Relaxed structures: SnPtS4

In a sheet of SnPtS4, every Sn atom was replaced by Zr or Hf. Each began in the structure of SnPtS4, and the atoms and the in-plane lattice relaxed within its symmetry.

A sheet of SnPtS4, relaxed in PBE (VASP):
6
Lattice="6.286 0 0 0 3.6383 0 0 0 15.7708" pbc="T T F"
S 5.096 1.819 6.48
S 2.233 0 6.589
Sn 0 0 7.885
Pt 3.143 1.819 7.885
S 4.053 0 9.181
S 1.19 1.819 9.29

A sheet of ZrPtS4, unstable to distortion according to a learned potential, relaxed in PBE (VASP):
6
Lattice="5.9549 0 0 0 3.6323 0 0 0 15.8451" pbc="T T F"
S 4.917 1.816 6.432
S 2.168 0 6.526
Zr 0 0 7.923
Pt 2.977 1.816 7.923
S 3.787 0 9.319
S 1.038 1.816 9.413

A sheet of HfPtS4, relaxed in PBE (VASP):
6
Lattice="5.9732 0 0 0 3.6126 0 0 0 15.8394" pbc="T T F"
S 4.937 1.806 6.45
S 2.148 0 6.536
Hf 0 0 7.92
Pt 2.987 1.806 7.92
S 3.825 0 9.303
S 1.036 1.806 9.39
